Tetragonal Ta2VMo5 from first principles

This crystal was derived from Ta2NbMo5 (I4/mmm) by replacing Nb by V.

Structure relaxed by r2SCAN in our DFT code. Relaxed separately: PBEsol (our DFT code) and the machine-learned potential PET-MAD-S 1.6.

Computing times, on virtual CPUs of a shared AMD EPYC server
Method | k-points | One run
r2SCAN (our DFT code) | 8×8×8 | 43 s on 1 CPU
PBEsol (our DFT code) | 8×8×8 | 36 s on 1 CPU
MS-PBEl (VASP) | 8×8×8 | not given
r2SCAN+SOC (our DFT code) | 8×8×8 | 71 s on 2 CPUs
PET-MAD-S 1.6 | n/a | under 1 s on 1 CPU
One run is the wall time to compute the 8-atom cell from scratch, at fixed geometry with those k-points, plus any analysis of its bands, orbitals and charges, which differs between methods.

The density of states is a broadened average over interpolated bands, and can be 20% or more from the value at the Fermi level itself.

The crystal is tetragonal (I4/mmm). Its primitive cell in fractional coordinates:
a, b, c = 4.475, 4.475, 7.076 Å; α, β, γ = 108.43°, 71.57°, 90°
V 0 0 0
Mo 0.5 0.5 0
Mo 0.621 0.879 0.758
Mo 0.379 0.121 0.242
Mo 0.121 0.379 0.758
Mo 0.879 0.621 0.242
Ta 0.2485 0.7515 0.5029
Ta 0.7515 0.2485 0.4971

Formation energy (eV/atom): r2SCAN gives −0.146, PBEsol gives −0.138, PET-MAD-S 1.6 gives −0.138
Volume per atom (Å³): r2SCAN gives 15.84, PBEsol gives 15.53, PET-MAD-S 1.6 gives 15.94
Bulk modulus (GPa): r2SCAN gives 248, PBEsol gives 254, PET-MAD-S 1.6 gives 176
Density of states at E_F (states/eV per atom): r2SCAN gives 0.51, PBEsol gives 0.53
Shear modulus (GPa): r2SCAN gives 97, PBEsol gives 104, PET-MAD-S 1.6 gives 82
Debye temperature from elasticity (K): r2SCAN gives 383, PBEsol gives 395, PET-MAD-S 1.6 gives 351
Highest phonon at Γ (cm⁻¹): PBEsol gives 295, PET-MAD-S 1.6 gives 246

It has no band gap in r2SCAN.

At 0 K, PBEsol finds no imaginary vibration at the zone centre.